Relaxed structures: Gd2Te3

Films of Gd2Te3 with (100) faces were cut to different thicknesses. Each has the bulk's composition, and bare surfaces. The in-plane lattice was held at the bulk's, and all atoms relaxed.

The (100) surface of Gd2Te3 (Pnma), 17.9 Å film, spin-polarized, relaxed in PBEsol:
30
Lattice="4.2793 0 0 0 11.6172 0 0 0 30.2839" pbc="T T F"
Te 3.209 7.958 6.333
Gd 1.07 6.136 7.204
Te 1.07 11.134 7.543
Te 3.209 4.086 8.167
Gd 1.07 2.073 9.102
Gd 3.209 9.629 9.069
Te 1.07 7.416 9.847
Te 3.209 0.679 10.706
Gd 3.209 5.934 11.54
Te 1.07 3.623 11.803
Te 3.209 9.262 12.413
Gd 1.07 11.531 12.838
Te 1.07 6.485 13.752
Te 3.209 1.43 14.575
Gd 1.07 3.609 14.939
Gd 3.209 8.009 15.345
Te 1.07 10.187 15.709
Te 3.209 5.132 16.532
Gd 3.209 0.086 17.446
Te 1.07 2.355 17.871
Te 3.209 7.995 18.48
Gd 1.07 5.683 18.744
Te 1.07 10.938 19.578
Te 3.209 4.201 20.436
Gd 1.07 1.988 21.215
Gd 3.209 9.544 21.182
Te 1.07 7.531 22.117
Te 3.209 0.484 22.741
Gd 3.209 5.481 23.08
Te 1.07 3.659 23.951
